Mg2Zn2SeTe3 (Pm)

This crystal was modelled from Cd2Hg2SeTe3 (Pm; itself made from CdTe by substitution) by replacing Cd by Mg, then replacing Hg by Zn.

PBEsol: plane-wave DFT (VASP), gave the structure
B3LYP: hybrid DFT (VASP), at the PBEsol geometry
PET-OMAD-S: machine-learned potential, relaxed for itself
r2SCAN+D3(BJ): meta-GGA DFT (GPAW), at the PBEsol geometry

Computing times, on virtual CPUs of a shared server
Method | k-points | One run
PBEsol (VASP) | 4×6×4 | not given
r2SCAN+D3(BJ) (GPAW) | 4×6×4 | 26 min on 2 CPUs
B3LYP (VASP) | 2×3×2 | not given
PET-OMAD-S | n/a | under 1 s on 1 CPU
One run is the wall time to compute the 8-atom cell from scratch, at fixed geometry with those k-points, plus any analysis of its bands, orbitals and charges, which differs between methods.

Spin-orbit coupling is left out of the properties listed below, though the crystal holds Te.

Monoclinic, Pm (No. 6), with a = 7.469 Å, b = 4.326 Å, c = 7.585 Å, β = 109.0°
Se 1b (0.871, 1/2, 0.110)
Mg 1a (0.501, 0, 0.503), 1b (0.989, 1/2, 0.473)
Te 1a (0.884, 0, 0.640), 1a (0.373, 0, 0.118), 1b (0.375, 1/2, 0.642)
Zn 1a (0.993, 0, 0.007), 1b (0.514, 1/2, 0.007)

Property | Method and value
Band gap (eV) | PBEsol gives 0.75, B3LYP gives 2.13, r2SCAN+D3(BJ) gives 1.34
Formation energy (eV/atom) | PBEsol gives −0.629, PET-OMAD-S gives −0.636
Volume per atom (Å³) | PBEsol gives 28.96, PET-OMAD-S gives 28.95
Bulk modulus (GPa) | PBEsol gives 44, PET-OMAD-S gives 42
Harmonic-mean electron mass (m_e) | PBEsol gives 0.108
Harmonic-mean hole mass (m_e) | PBEsol gives 0.28
Shear modulus (GPa) | PBEsol gives 17, PET-OMAD-S gives 17

In PBEsol the gap is direct; the valence edge is mainly Te p.

At 0 K, PBEsol finds no imaginary vibration at the zone centre.